Relaxed structures: Ti2Sn3S10

One point defect at a time was put into Ti2Sn3S10: S vacancy (site 2 of 5); S-on-Sn antisite (site 2 of 2); Ti-on-Sn antisite (site 2 of 2). The perfect cell has 45 atoms. Its lattice was held, and the atoms relaxed.

Ti2Sn3S10 (P-3m1), relaxed in r2SCAN+D3(BJ):
{"group": "P-3m1", "cell": {"a": 3.568, "c": 29.292}, "sites": [["S", "2d", "1/3", "2/3", 0.051], ["S", "2d", "1/3", "2/3", 0.2579], ["S", "2d", "1/3", "2/3", 0.4506], ["S", "2d", "1/3", "2/3", 0.6407], ["S", "2d", "1/3", "2/3", 0.844], ["Sn", "1a", 0, 0, 0], ["Sn", "2c", 0, 0, 0.207], ["Ti", "2c", 0, 0, 0.405]]}

Ti2Sn3S10 (P-3m1), relaxed in rVV10:
{"group": "P-3m1", "cell": {"a": 3.631, "c": 29.051}, "sites": [["S", "2d", "1/3", "2/3", 0.1538], ["S", "2d", "1/3", "2/3", 0.3583], ["S", "2d", "1/3", "2/3", 0.5492], ["S", "2d", "1/3", "2/3", 0.7412], ["S", "2d", "1/3", "2/3", 0.9475], ["Sn", "1a", 0, 0, 0], ["Sn", "2c", 0, 0, 0.2063], ["Ti", "2c", 0, 0, 0.4045]]}

A neutral S vacancy (site 2 of 5) in Ti2Sn3S10 (P-3m1), 45-atom cell, relaxed in r2SCAN+D3(BJ):
44
Lattice="0 6.1804 0 -5.3524 -3.0902 0 0 0 29.2922" pbc="T T T"
Sn -1.607 2.957 0.208
Sn -0.171 6.047 0.208
S -3.565 1.775 1.18
S -5.23 -1.18 1.56
S -1.901 5.001 1.56
S -5.346 0.873 4.551
S -1.785 0.873 4.551
S -3.565 3.956 4.553
Sn -3.565 -0.154 6.044
Sn -5.35 2.933 6.046
Sn -1.781 2.933 6.046
S -5.349 -1.183 7.539
S -3.565 1.908 7.543
S -1.782 4.997 7.539
S -5.35 1.003 10.523
S -1.781 1.003 10.523
S -3.565 4.093 10.523
Ti -3.565 -0.015 11.858
Ti -5.349 3.075 11.859
Ti -1.781 3.075 11.859
S -5.35 -1.055 13.198
S -3.565 2.035 13.198
S -1.781 5.125 13.198
S -3.565 -2.005 16.1
S -5.35 1.085 16.1
S -1.781 1.085 16.1
Ti -5.35 -3.064 17.437
Ti -3.565 0.027 17.436
Ti -1.781 3.117 17.437
S -5.349 -0.971 18.776
S -1.781 -0.971 18.776
S -3.565 2.118 18.776
S -3.565 -1.857 21.756
S -1.776 1.248 21.764
S -0.002 4.339 21.764
Sn -3.565 0.216 23.239
Sn -5.347 -2.873 23.262
Sn -1.784 3.308 23.262
S -5.334 -0.808 24.746
S -1.797 -0.808 24.746
S -3.565 2.277 24.76
S -1.481 1.19 27.744
S -0.297 4.28 27.744
Sn -3.565 -0.271 28.655

A neutral S vacancy (site 2 of 5) in Ti2Sn3S10 (P-3m1), 45-atom cell, relaxed in rVV10:
44
Lattice="0 6.2888 0 -5.4463 -3.1444 0 0 0 29.051" pbc="T T T"
Sn -1.64 3.007 0.24
Sn -0.17 6.152 0.24
S -3.628 1.789 1.218
S -5.299 -1.187 1.585
S -1.957 5.102 1.585
S -5.438 0.886 4.443
S -1.817 0.886 4.443
S -3.628 4.019 4.448
Sn -3.628 -0.158 5.969
Sn -5.443 2.982 5.97
Sn -1.812 2.982 5.97
S -5.443 -1.206 7.494
S -3.628 1.939 7.5
S -1.813 5.083 7.494
S -5.444 0.986 10.396
S -1.812 0.986 10.396
S -3.628 4.131 10.396
Ti -5.443 -3.093 11.744
Ti -3.628 0.051 11.74
Ti -1.813 3.196 11.744
S -5.443 -1.095 13.092
S -3.628 2.049 13.091
S -1.813 5.194 13.092
S -3.628 -2.037 15.965
S -5.444 1.107 15.964
S -1.812 1.107 15.964
Ti -3.628 -0.04 17.314
Ti -5.443 3.104 17.308
Ti -1.813 3.104 17.308
S -5.443 -0.972 18.661
S -1.812 -0.972 18.661
S -3.628 2.171 18.66
S -3.628 -1.894 21.553
S -1.802 1.276 21.566
S -0.007 4.421 21.566
Sn -5.438 -2.919 23.1
Sn -3.628 0.222 23.059
Sn -1.818 3.37 23.1
S -5.416 -0.815 24.609
S -1.839 -0.815 24.609
S -3.628 2.32 24.63
S -1.486 1.241 27.477
S -0.323 4.386 27.477
Sn -3.628 -0.247 28.333

A neutral S-on-Sn antisite (site 2 of 2) in Ti2Sn3S10 (P-3m1), 45-atom cell, relaxed in r2SCAN+D3(BJ):
{"group": "P-31m", "cell": {"a": 6.18, "c": 29.292}, "sites": [["S", "1a", 0, 0, 0], ["S", "6k", 0, 0.3177, 0.0496], ["S", "6k", 0, 0.3326, 0.2566], ["S", "6k", 0, 0.3332, 0.4502], ["S", "6k", 0, 0.3334, 0.6411], ["S", "6k", 0, 0.3343, 0.8455], ["Sn", "2c", "1/3", "2/3", 0], ["Sn", "2e", 0, 0, 0.2053], ["Sn", "4h", "1/3", "2/3", 0.2057], ["Ti", "2e", 0, 0, 0.4044], ["Ti", "4h", "1/3", "2/3", 0.4046]]}

A neutral S-on-Sn antisite (site 2 of 2) in Ti2Sn3S10 (P-3m1), 45-atom cell, relaxed in rVV10:
{"group": "P-31m", "cell": {"a": 6.289, "c": 29.051}, "sites": [["S", "1a", 0, 0, 0], ["S", "6k", 0, 0.318, 0.0512], ["S", "6k", 0, 0.3324, 0.2577], ["S", "6k", 0, 0.3333, 0.4505], ["S", "6k", 0, 0.3334, 0.6421], ["S", "6k", 0, 0.3348, 0.8474], ["Sn", "2c", "1/3", "2/3", 0], ["Sn", "2e", 0, 0, 0.2048], ["Sn", "4h", "1/3", "2/3", 0.2054], ["Ti", "2e", 0, 0, 0.4041], ["Ti", "4h", "1/3", "2/3", 0.4042]]}

A neutral Ti-on-Sn antisite (site 2 of 2) in Ti2Sn3S10 (P-3m1), 45-atom cell, relaxed in r2SCAN+D3(BJ):
{"group": "P-31m", "cell": {"a": 6.18, "c": 29.292}, "sites": [["S", "6k", 0, 0.3219, 0.0494], ["S", "6k", 0, 0.3332, 0.4502], ["S", "6k", 0, 0.3333, 0.2565], ["S", "6k", 0, 0.3334, 0.8456], ["S", "6k", 0, 0.3334, 0.6412], ["Sn", "2c", "1/3", "2/3", 0], ["Sn", "2e", 0, 0, 0.2054], ["Sn", "4h", "1/3", "2/3", 0.2055], ["Ti", "1a", 0, 0, 0], ["Ti", "2e", 0, 0, 0.4042], ["Ti", "4h", "1/3", "2/3", 0.4047]]}

A neutral Ti-on-Sn antisite (site 2 of 2) in Ti2Sn3S10 (P-3m1), 45-atom cell, relaxed in rVV10:
{"group": "P-31m", "cell": {"a": 6.289, "c": 29.051}, "sites": [["S", "6k", 0, 0.3186, 0.0507], ["S", "6k", 0, 0.3332, 0.2577], ["S", "6k", 0, 0.3333, 0.4505], ["S", "6k", 0, 0.3334, 0.6421], ["S", "6k", 0, 0.3335, 0.8474], ["Sn", "2c", "1/3", "2/3", 0], ["Sn", "2e", 0, 0, 0.205], ["Sn", "4h", "1/3", "2/3", 0.2051], ["Ti", "1a", 0, 0, 0], ["Ti", "2e", 0, 0, 0.4037], ["Ti", "4h", "1/3", "2/3", 0.4043]]}
